Relaxed structures: Mg5PdZn2

One point defect at a time was put into Mg5PdZn2: Mg vacancy (6-fold site); Pd vacancy. The perfect cell has 32 atoms. Its lattice was held, and the atoms relaxed.

Mg5PdZn2 (Fmmm), relaxed in r2SCAN (our DFT code):
{"group": "Fmmm", "cell": {"a": 9.862, "b": 9.862, "c": 12.225}, "sites": [["Mg", "8e", 0.25, 0.25, 0], ["Mg", "16m", 0, 0.1698, 0.1529], ["Mg", "16n", 0.169, 0, 0.3469], ["Pd", "8f", 0.25, 0.25, 0.25], ["Zn", "8g", 0.1258, 0, 0], ["Zn", "8h", 0, 0.1256, 0.5]]}

Mg5PdZn2 (Fmmm), relaxed in LDA (our DFT code):
{"group": "Fmmm", "cell": {"a": 9.683, "b": 9.683, "c": 12.057}, "sites": [["Mg", "8e", 0.25, 0.25, 0], ["Mg", "16m", 0, 0.1699, 0.1531], ["Mg", "16n", 0.1703, 0, 0.3469], ["Pd", "8f", 0.25, 0.25, 0.25], ["Zn", "8g", 0.1255, 0, 0], ["Zn", "8h", 0, 0.1256, 0.5]]}

A neutral Mg vacancy (6-fold site) in Mg5PdZn2 (Fmmm), 32-atom cell, relaxed in r2SCAN (our DFT code):
31
Lattice="-3.4866 3.4866 6.1127 3.4866 -3.4866 6.1127 6.9733 6.9733 0" pbc="T T T"
Mg 2.356 1.149 1.817
Mg 4.704 5.869 1.779
Pd 3.499 3.553 2.91
Pd 0.049 0.051 3.025
Mg 2.313 5.8 4.098
Mg 2.375 -1.112 4.244
Mg 4.728 1.241 4.173
Mg 1.305 2.361 4.188
Mg 5.796 4.661 4.171
Mg 4.669 8.155 4.162
Mg 0.072 0.034 6.027
Zn -0.839 2.648 5.958
Zn 7.801 4.314 5.995
Zn 4.395 6.129 6.041
Zn 2.642 7.882 6.041
Mg 7.01 0.1 6.129
Mg 3.587 3.523 6.129
Zn 0.939 4.425 6.057
Zn 4.462 -0.755 6.185
Zn 2.732 0.976 6.185
Mg 2.317 -1.17 7.921
Zn 4.758 1.271 7.928
Mg 1.149 2.356 7.93
Mg 5.869 4.704 7.892
Mg 2.366 5.853 7.934
Mg 4.728 8.215 7.933
Pd 3.553 3.499 9.022
Pd 0.051 0.049 9.138
Mg 2.361 1.305 10.301
Mg 4.661 5.796 10.283
Mg 0.034 0.072 12.14

A neutral Mg vacancy (6-fold site) in Mg5PdZn2 (Fmmm), 32-atom cell, relaxed in PBEsol (VASP):
31
Lattice="-3.4745 3.4745 6.0997 3.4745 -3.4745 6.0997 6.9491 6.9491 0" pbc="T T T"
Mg 2.349 1.154 1.823
Mg 4.676 5.844 1.784
Pd 3.49 3.537 2.908
Pd 0.047 0.048 3.016
Mg 2.3 5.775 4.09
Mg 4.657 8.131 4.149
Mg 2.362 -1.112 4.226
Mg 4.728 1.253 4.177
Mg 1.286 2.365 4.167
Mg 5.777 4.642 4.156
Mg 0.069 0.033 6.016
Zn -0.837 2.638 5.961
Zn 7.771 4.297 5.989
Zn 4.383 6.106 6.025
Zn 2.631 7.857 6.025
Mg 6.979 0.111 6.117
Mg 3.586 3.504 6.117
Zn 0.939 4.414 6.052
Zn 4.445 -0.763 6.157
Zn 2.711 0.97 6.157
Mg 2.318 -1.157 7.91
Zn 4.754 1.279 7.897
Mg 1.154 2.349 7.923
Mg 5.844 4.676 7.883
Mg 2.357 5.832 7.919
Mg 4.707 8.182 7.921
Pd 3.537 3.49 9.008
Pd 0.048 0.047 9.116
Mg 2.365 1.286 10.267
Mg 4.642 5.777 10.255
Mg 0.033 0.069 12.116

A neutral Mg vacancy (6-fold site) in Mg5PdZn2 (Fmmm), 32-atom cell, relaxed in LDA (our DFT code):
31
Lattice="-3.4234 3.4234 6.0286 3.4234 -3.4234 6.0286 6.8467 6.8467 0" pbc="T T T"
Mg 2.307 1.144 1.797
Mg 4.618 5.757 1.759
Pd 3.438 3.487 2.872
Pd 0.047 0.048 2.982
Mg 2.261 5.685 4.044
Mg 4.66 1.237 4.125
Mg 1.273 2.326 4.126
Mg 5.687 4.579 4.111
Mg 4.597 8.02 4.107
Mg 2.321 -1.102 4.18
Mg 0.069 0.032 5.942
Zn -0.819 2.604 5.895
Zn 7.647 4.224 5.917
Zn 0.923 4.347 5.983
Zn 4.315 6.018 5.953
Zn 2.595 7.738 5.953
Zn 4.378 -0.746 6.082
Mg 6.876 0.11 6.054
Zn 2.678 0.954 6.082
Mg 3.533 3.453 6.054
Mg 2.278 -1.145 7.81
Zn 4.671 1.248 7.814
Mg 1.144 2.307 7.825
Mg 5.757 4.618 7.788
Mg 2.32 5.744 7.823
Mg 4.643 8.067 7.82
Pd 3.487 3.438 8.901
Pd 0.048 0.047 9.01
Mg 4.579 5.687 10.139
Mg 2.326 1.273 10.154
Mg 0.032 0.069 11.971

A neutral Pd vacancy in Mg5PdZn2 (Fmmm), 32-atom cell, relaxed in r2SCAN (our DFT code):
{"group": "C222", "cell": {"a": 9.862, "b": 12.225, "c": 9.862}, "sites": [["Mg", "4g", 0, 0.2479, 0], ["Mg", "4h", 0, 0.2502, 0.5], ["Mg", "8l", 0.0778, 0.0987, 0.7491], ["Mg", "8l", 0.0873, 0.4032, 0.7414], ["Mg", "8l", 0.2382, 0.0989, 0.0833], ["Mg", "8l", 0.2458, 0.0966, 0.4169], ["Pd", "2a", 0, 0, 0], ["Pd", "2c", 0, 0.5, 0.5], ["Pd", "2d", 0, 0, 0.5], ["Zn", "4k", 0.25, 0.25, 0.6214], ["Zn", "4k", 0.25, 0.25, 0.8761], ["Zn", "8l", 0.1229, 0.2579, 0.2486]]}

A neutral Pd vacancy in Mg5PdZn2 (Fmmm), 32-atom cell, relaxed in PBEsol (VASP):
{"group": "C222", "cell": {"a": 9.828, "b": 12.199, "c": 9.828}, "sites": [["Mg", "4g", 0, 0.2458, 0], ["Mg", "4h", 0, 0.2492, 0.5], ["Mg", "8l", 0.0792, 0.0974, 0.7491], ["Mg", "8l", 0.086, 0.4033, 0.7426], ["Mg", "8l", 0.2409, 0.098, 0.0832], ["Mg", "8l", 0.2472, 0.096, 0.4169], ["Pd", "2a", 0, 0, 0], ["Pd", "2c", 0, 0.5, 0.5], ["Pd", "2d", 0, 0, 0.5], ["Zn", "4k", 0.25, 0.25, 0.6213], ["Zn", "4k", 0.25, 0.25, 0.8762], ["Zn", "8l", 0.1228, 0.2561, 0.2489]]}

A neutral Pd vacancy in Mg5PdZn2 (Fmmm), 32-atom cell, relaxed in LDA (our DFT code):
{"group": "C222", "cell": {"a": 9.683, "b": 12.057, "c": 9.683}, "sites": [["Mg", "4g", 0, 0.246, 0], ["Mg", "4h", 0, 0.2495, 0.5], ["Mg", "8l", 0.0782, 0.0979, 0.749], ["Mg", "8l", 0.0859, 0.4031, 0.7421], ["Mg", "8l", 0.2403, 0.0985, 0.0824], ["Mg", "8l", 0.2468, 0.0965, 0.4177], ["Pd", "2a", 0, 0, 0], ["Pd", "2c", 0, 0.5, 0.5], ["Pd", "2d", 0, 0, 0.5], ["Zn", "4k", 0.25, 0.25, 0.6217], ["Zn", "4k", 0.25, 0.25, 0.8756], ["Zn", "8l", 0.1232, 0.2568, 0.2487]]}
